Relaxed structures: W2Mo2S7Te

In W2Mo2S7Te, one Te atom in 4 was replaced by Br or I. All runs used one cell of 48 atoms, in which the atoms and the lattice relaxed.

W2Mo2S7Te (Pm), relaxed in r2SCAN+D3(BJ):
{"group": "Pm", "cell": {"a": 5.544, "b": 3.214, "c": 12.751, "beta": 90.16}, "sites": [["Mo", "1b", 0.1716, 0.5, 0.2617], ["Mo", "1b", 0.8333, 0.5, 0.7436], ["S", "1a", 0.3317, 0, 0.3847], ["S", "1a", 0.3323, 0, 0.1409], ["S", "1a", 0.6666, 0, 0.6221], ["S", "1a", 0.6667, 0, 0.8644], ["S", "1b", 0.1673, 0.5, 0.6222], ["S", "1b", 0.1704, 0.5, 0.8645], ["S", "1b", 0.8332, 0.5, 0.38], ["Te", "1b", 0.8328, 0.5, 0.1098], ["W", "1a", 0.3352, 0, 0.7431], ["W", "1a", 0.6589, 0, 0.2629]]}

W2Mo2S7Te (Pm), relaxed in rVV10:
{"group": "Pm", "cell": {"a": 5.625, "b": 3.263, "c": 12.83, "beta": 90.11}, "sites": [["Mo", "1b", 0.1719, 0.5, 0.262], ["Mo", "1b", 0.833, 0.5, 0.7435], ["S", "1a", 0.3314, 0, 0.386], ["S", "1a", 0.3328, 0, 0.1402], ["S", "1a", 0.6662, 0, 0.8652], ["S", "1a", 0.6668, 0, 0.621], ["S", "1b", 0.1673, 0.5, 0.6211], ["S", "1b", 0.1701, 0.5, 0.8654], ["S", "1b", 0.8333, 0.5, 0.3813], ["Te", "1b", 0.8333, 0.5, 0.1082], ["W", "1a", 0.335, 0, 0.7429], ["W", "1a", 0.659, 0, 0.2632]]}

Br substituting for Te in W2Mo2S7Te (Pm), 1 in 4, relaxed in r2SCAN+D3(BJ):
48
Lattice="-5.5339 6.4134 0.0074 -5.5339 -6.4134 0.0074 5.516 0 12.6731" pbc="T T T"
Te -0.909 1.603 1.35
Te -6.466 -1.597 1.358
Te -0.932 -1.61 1.351
Br -6.49 1.603 1.491
S -3.699 -3.201 1.756
S -9.233 -0.005 1.763
S -3.694 0.014 1.753
S -3.694 3.193 1.753
Mo -4.569 -4.81 3.308
W -1.899 -3.214 3.318
Mo -4.589 -1.587 3.302
W -7.433 0.007 3.325
W -1.888 0.002 3.307
Mo -4.583 1.603 3.319
W -1.888 3.205 3.307
Mo -4.589 4.793 3.302
S -6.472 -1.595 4.814
S -0.938 -1.612 4.806
S -6.46 1.603 4.822
S -0.919 1.603 4.807
S -3.693 -3.187 4.877
S -3.694 0.014 4.877
S 1.841 -0.02 4.87
S -3.694 3.192 4.877
S -1.859 -3.206 7.9
S -4.621 -1.604 7.904
S 0.913 -1.603 7.896
S -7.393 0 7.908
S -1.858 -0.001 7.897
S -4.621 1.603 7.903
S 0.914 1.603 7.894
S -1.858 3.208 7.897
Mo -0.934 -4.81 9.448
W -3.699 -3.208 9.446
Mo -0.935 -1.602 9.449
W -3.696 0.001 9.445
W 1.835 0.002 9.439
Mo -0.935 1.603 9.444
W -3.696 3.206 9.445
Mo -0.935 4.809 9.449
S -1.863 -3.207 10.99
S -4.607 -1.603 10.997
S 0.927 -1.604 10.99
S -1.86 0.006 10.992
S 3.671 0 10.983
S -4.606 1.603 10.996
S 0.919 1.603 10.994
S -1.86 3.201 10.992

Br substituting for Te in W2Mo2S7Te (Pm), 1 in 4, relaxed in rVV10:
48
Lattice="-5.6132 6.5077 0.0071 -5.6132 -6.5077 0.0071 5.5957 0 12.7704" pbc="T T T"
Te -6.558 -1.615 1.349
Te -0.945 -1.639 1.342
Te -0.92 1.627 1.341
Br -6.581 1.627 1.478
S -3.751 -3.248 1.763
S -9.364 -0.005 1.77
S -3.747 0.015 1.759
S -3.747 3.239 1.759
Mo -4.634 -4.881 3.338
Mo -4.654 -1.609 3.332
W -1.915 0.002 3.337
Mo -4.646 1.627 3.349
W -1.915 3.252 3.337
Mo -4.654 4.863 3.332
W -1.928 -3.26 3.351
W -7.541 0.007 3.358
S -3.748 -3.233 4.933
S -6.564 -1.619 4.867
S -0.951 -1.635 4.86
S -3.746 0.014 4.932
S 1.865 -0.021 4.926
S -6.552 1.627 4.874
S -0.932 1.627 4.859
S -3.746 3.24 4.932
S -1.885 -3.254 7.945
S -4.687 -1.627 7.949
S 0.926 -1.627 7.942
S -1.884 -0.001 7.942
S -4.687 1.627 7.947
S 0.926 1.627 7.939
S -1.884 3.255 7.942
S -7.498 0 7.952
Mo -0.948 -4.881 9.517
W -3.751 -3.256 9.515
Mo -0.949 -1.625 9.518
W -3.747 0.001 9.514
W 1.862 0.002 9.508
Mo -0.949 1.627 9.513
W -3.747 3.253 9.514
Mo -0.949 4.879 9.518
S -1.89 -3.254 11.083
S -4.672 -1.627 11.09
S 0.941 -1.627 11.083
S -1.886 0.006 11.086
S 3.723 0 11.076
S -4.671 1.627 11.089
S 0.933 1.627 11.088
S -1.886 3.248 11.086

I substituting for Te in W2Mo2S7Te (Pm), 1 in 4, relaxed in r2SCAN+D3(BJ):
48
Lattice="-5.54 6.43 0.0118 -5.54 -6.43 0.0118 5.512 0 12.7244" pbc="T T T"
I -6.5 1.608 1.316
Te -6.48 -1.63 1.402
Te -0.94 -1.585 1.39
Te -0.924 1.608 1.388
S -3.721 -3.204 1.793
S -9.261 -0.011 1.805
S -3.698 0.008 1.797
S -3.698 3.207 1.797
Mo -4.583 -4.823 3.343
W -1.913 -3.213 3.343
Mo -4.601 -1.593 3.343
Mo -4.601 4.808 3.343
W -7.453 -0.002 3.355
W -1.897 0.006 3.355
Mo -4.585 1.608 3.354
W -1.897 3.209 3.355
S -0.944 -1.617 4.84
S -6.477 1.608 4.837
S -0.922 1.608 4.85
S -3.703 -3.2 4.91
S -6.484 -1.598 4.852
S -3.708 0.011 4.918
S 1.837 -0.015 4.899
S -3.708 3.204 4.918
S -1.864 -3.216 7.933
S -4.63 -1.607 7.939
S 0.91 -1.608 7.927
S -7.404 0.001 7.945
S -1.865 -0.001 7.932
S -4.63 1.608 7.938
S 0.911 1.608 7.925
S -1.865 3.216 7.932
Mo -0.937 -4.823 9.48
W -3.705 -3.216 9.478
Mo -0.938 -1.608 9.479
W -3.706 0.002 9.479
W 1.835 0.001 9.466
Mo -0.937 1.608 9.477
W -3.706 3.213 9.479
Mo -0.938 4.823 9.479
S -1.866 -3.215 11.021
S -4.615 -1.607 11.03
S 0.925 -1.608 11.018
S -1.865 0 11.018
S 3.674 0 11.009
S -4.614 1.608 11.031
S 0.926 1.608 11.016
S -1.865 3.215 11.018

I substituting for Te in W2Mo2S7Te (Pm), 1 in 4, relaxed in rVV10:
48
Lattice="-5.619 6.5258 0.0109 -5.619 -6.5258 0.0109 5.593 0 12.8226" pbc="T T T"
I -6.588 1.631 1.304
Te -6.571 -1.653 1.393
Te -0.952 -1.61 1.382
Te -0.934 1.631 1.379
S -3.771 -3.251 1.801
S -9.39 -0.012 1.812
S -3.749 0.009 1.804
S -3.749 3.254 1.804
Mo -4.646 -4.894 3.374
W -1.94 -3.26 3.376
Mo -4.665 -1.615 3.373
W -7.559 -0.003 3.387
W -1.924 0.007 3.386
Mo -4.648 1.631 3.385
W -1.924 3.256 3.386
Mo -4.665 4.878 3.373
S -6.575 -1.623 4.905
S -0.956 -1.64 4.894
S -6.568 1.631 4.89
S -0.933 1.631 4.902
S -3.757 -3.247 4.966
S -3.76 0.011 4.973
S 1.862 -0.016 4.955
S -3.76 3.252 4.973
S -1.89 -3.264 7.977
S -4.695 -1.631 7.983
S 0.924 -1.632 7.973
S -7.509 0.001 7.988
S -1.89 -0.001 7.976
S -4.696 1.631 7.982
S 0.925 1.631 7.97
S -1.89 3.264 7.976
Mo -0.951 -4.894 9.548
W -3.756 -3.264 9.546
Mo -0.952 -1.632 9.547
W -3.757 0.002 9.546
W 1.863 0.001 9.535
Mo -0.951 1.631 9.545
W -3.757 3.261 9.546
Mo -0.952 4.895 9.547
S -1.892 -3.263 11.113
S -4.68 -1.631 11.122
S 0.939 -1.632 11.111
S -1.891 0 11.11
S 3.727 0.001 11.102
S -4.679 1.631 11.124
S 0.94 1.631 11.109
S -1.891 3.263 11.11
